Relaxed structures: AlB5N6

The amount of Ga in AlB5N6 was varied, by putting it in place of one B atom (site 5 of 5) in cells of 48 and 12 atoms. In each cell the atoms and the lattice relaxed.

AlB5N6 (P3m1), relaxed in HSE06 (VASP):
{"group": "P3m1", "cell": {"a": 2.633, "c": 13.103}, "sites": [["Al", "1a", 0, 0, 0.6679], ["B", "1a", 0, 0, 0.0058], ["B", "1a", 0, 0, 0.3243], ["B", "1c", "2/3", "1/3", 0.165], ["B", "1c", "2/3", "1/3", 0.4837], ["B", "1c", "2/3", "1/3", 0.8465], ["N", "1a", 0, 0, 0.2054], ["N", "1a", 0, 0, 0.5236], ["N", "1a", 0, 0, 0.887], ["N", "1c", "2/3", "1/3", 0.0462], ["N", "1c", "2/3", "1/3", 0.3645], ["N", "1c", "2/3", "1/3", 0.7301]]}

Ga substituting for B (site 5 of 5) in AlB5N6 (P3m1), 5% Ga, relaxed in HSE06 (VASP):
{"group": "P3m1", "cell": {"a": 5.323, "c": 13.237}, "sites": [["Al", "1c", "2/3", "1/3", 0.6727], ["Al", "3d", 0.1729, 0.3459, 0.6618], ["B", "1a", 0, 0, 0.1656], ["B", "1a", 0, 0, 0.4824], ["B", "1c", "2/3", "1/3", 0.0082], ["B", "1c", "2/3", "1/3", 0.3239], ["B", "3d", 0.0008, 0.5004, 0.4815], ["B", "3d", 0.0099, 0.505, 0.8502], ["B", "3d", 0.1664, 0.3328, 0.324], ["B", "3d", 0.1698, 0.3396, 0.0093], ["B", "3d", 0.5003, 0.0007, 0.1668], ["Ga", "1a", 0, 0, 0.8401], ["N", "1a", 0, 0, 0.0469], ["N", "1a", 0, 0, 0.3641], ["N", "1a", 0, 0, 0.703], ["N", "1c", "2/3", "1/3", 0.2065], ["N", "1c", "2/3", "1/3", 0.5244], ["N", "1c", "2/3", "1/3", 0.8895], ["N", "3d", 0.0045, 0.5022, 0.7319], ["N", "3d", 0.1664, 0.3329, 0.2062], ["N", "3d", 0.1688, 0.3375, 0.5199], ["N", "3d", 0.182, 0.364, 0.8931], ["N", "3d", 0.5003, 0.0006, 0.0495], ["N", "3d", 0.5005, 0.001, 0.3636]]}

Ga substituting for B (site 5 of 5) in AlB5N6 (P3m1), 5% Ga, relaxed in PBEsol (VASP):
{"group": "P3m1", "cell": {"a": 5.332, "c": 13.287}, "sites": [["Al", "1c", "2/3", "1/3", 0.6724], ["Al", "3d", 0.1734, 0.3468, 0.6615], ["B", "1a", 0, 0, 0.1656], ["B", "1a", 0, 0, 0.4823], ["B", "1c", "2/3", "1/3", 0.0083], ["B", "1c", "2/3", "1/3", 0.3238], ["B", "3d", 0.0008, 0.5004, 0.4813], ["B", "3d", 0.0094, 0.5047, 0.8504], ["B", "3d", 0.1664, 0.3328, 0.3239], ["B", "3d", 0.1696, 0.3392, 0.0094], ["B", "3d", 0.5004, 0.0007, 0.1668], ["Ga", "1a", 0, 0, 0.8399], ["N", "1a", 0, 0, 0.0471], ["N", "1a", 0, 0, 0.364], ["N", "1a", 0, 0, 0.7031], ["N", "1c", "2/3", "1/3", 0.2064], ["N", "1c", "2/3", "1/3", 0.5239], ["N", "1c", "2/3", "1/3", 0.8898], ["N", "3d", 0.0043, 0.5021, 0.7327], ["N", "3d", 0.1664, 0.3329, 0.2062], ["N", "3d", 0.1687, 0.3374, 0.5194], ["N", "3d", 0.182, 0.364, 0.8934], ["N", "3d", 0.5003, 0.0006, 0.0496], ["N", "3d", 0.5005, 0.0011, 0.3634]]}

Ga substituting for B (site 5 of 5) in AlB5N6 (P3m1), 5% Ga, relaxed in r2SCAN (VASP):
{"group": "P3m1", "cell": {"a": 5.346, "c": 13.279}, "sites": [["Al", "1c", "2/3", "1/3", 0.6726], ["Al", "3d", 0.1728, 0.3456, 0.662], ["B", "1a", 0, 0, 0.1655], ["B", "1a", 0, 0, 0.4827], ["B", "1c", "2/3", "1/3", 0.0078], ["B", "1c", "2/3", "1/3", 0.3241], ["B", "3d", 0.001, 0.5005, 0.4818], ["B", "3d", 0.0103, 0.5051, 0.8496], ["B", "3d", 0.1664, 0.3328, 0.3241], ["B", "3d", 0.1699, 0.3398, 0.0089], ["B", "3d", 0.5004, 0.0007, 0.1666], ["Ga", "1a", 0, 0, 0.8401], ["N", "1a", 0, 0, 0.0468], ["N", "1a", 0, 0, 0.3644], ["N", "1a", 0, 0, 0.703], ["N", "1c", "2/3", "1/3", 0.2066], ["N", "1c", "2/3", "1/3", 0.525], ["N", "1c", "2/3", "1/3", 0.8893], ["N", "3d", 0.0042, 0.5021, 0.7314], ["N", "3d", 0.1664, 0.3329, 0.2064], ["N", "3d", 0.1688, 0.3375, 0.5205], ["N", "3d", 0.1821, 0.3642, 0.8928], ["N", "3d", 0.5002, 0.0005, 0.0494], ["N", "3d", 0.5005, 0.001, 0.3639]]}

Ga substituting for B (site 5 of 5) in AlB5N6 (P3m1), 20% Ga, relaxed in HSE06 (VASP):
12
Lattice="2.7449 0 0 -1.3725 2.3772 0 0 0 13.6876" pbc="T T T"
B 0 0 0.273
N 1.372 0.792 0.804
B 1.372 0.792 2.349
N 0 0 2.881
B 0 0 4.426
N 1.372 0.792 4.957
B 1.372 0.792 6.506
N 0 0 7.032
Al 0 0 8.914
N 1.372 0.792 9.688
Ga 1.372 0.792 11.579
N 0 0 12.451

Ga substituting for B (site 5 of 5) in AlB5N6 (P3m1), 20% Ga, relaxed in PBEsol (VASP):
12
Lattice="2.7484 0 0 -1.3742 2.3802 0 0 0 13.7395" pbc="T T T"
B 0 0 0.276
N 1.374 0.793 0.808
B 1.374 0.793 2.358
N 0 0 2.891
B 0 0 4.442
N 1.374 0.793 4.974
B 1.374 0.793 6.529
N 0 0 7.053
Al 0 0 8.946
N 1.374 0.793 9.732
Ga 1.374 0.793 11.62
N 0 0 12.504

Ga substituting for B (site 5 of 5) in AlB5N6 (P3m1), 20% Ga, relaxed in r2SCAN (VASP):
12
Lattice="2.7569 0 0 -1.3784 2.3875 0 0 0 13.7327" pbc="T T T"
B 0 0 0.267
N 1.378 0.796 0.805
B 1.378 0.796 2.353
N 0 0 2.892
B 0 0 4.441
N 1.378 0.796 4.979
B 1.378 0.796 6.531
N 0 0 7.065
Al 0 0 8.948
N 1.378 0.796 9.716
Ga 1.378 0.796 11.611
N 0 0 12.489
